Relaxed structures: HfZrSe4

Biaxial strain was applied to HfZrSe4 in the (0001) plane. Positive strain is tensile. The atoms and the rest of the lattice relaxed, so that the only stress is the imposed one.

HfZrSe4 (P-3m1), -1% biaxial strain in the (0001) plane, relaxed in PBE+D3(BJ) (GPAW):
{"group": "P-3m1", "cell": {"a": 3.689, "c": 12.149}, "sites": [["Hf", "1a", 0, 0, 0], ["Se", "2d", "1/3", "2/3", 0.1317], ["Se", "2d", "1/3", "2/3", 0.633], ["Zr", "1b", 0, 0, 0.5]]}

HfZrSe4 (P-3m1), +1% biaxial strain in the (0001) plane, relaxed in PBE+D3(BJ) (GPAW):
{"group": "P-3m1", "cell": {"a": 3.763, "c": 12.054}, "sites": [["Hf", "1a", 0, 0, 0], ["Se", "2d", "1/3", "2/3", 0.13], ["Se", "2d", "1/3", "2/3", 0.6313], ["Zr", "1b", 0, 0, 0.5]]}

HfZrSe4 (P-3m1), +2% biaxial strain in the (0001) plane, relaxed in PBE+D3(BJ) (GPAW):
{"group": "P-3m1", "cell": {"a": 3.8, "c": 12.002}, "sites": [["Hf", "1a", 0, 0, 0], ["Se", "2d", "1/3", "2/3", 0.1292], ["Se", "2d", "1/3", "2/3", 0.6304], ["Zr", "1b", 0, 0, 0.5]]}

HfZrSe4 (P-3m1), +2% biaxial strain in the (0001) plane, other dimensions held, relaxed in PBE+D3(BJ) (GPAW):
{"group": "P-3m1", "cell": {"a": 3.8, "c": 12.103}, "sites": [["Hf", "1a", 0, 0, 0], ["Se", "2d", "1/3", "2/3", 0.1283], ["Se", "2d", "1/3", "2/3", 0.6295], ["Zr", "1b", 0, 0, 0.5]]}
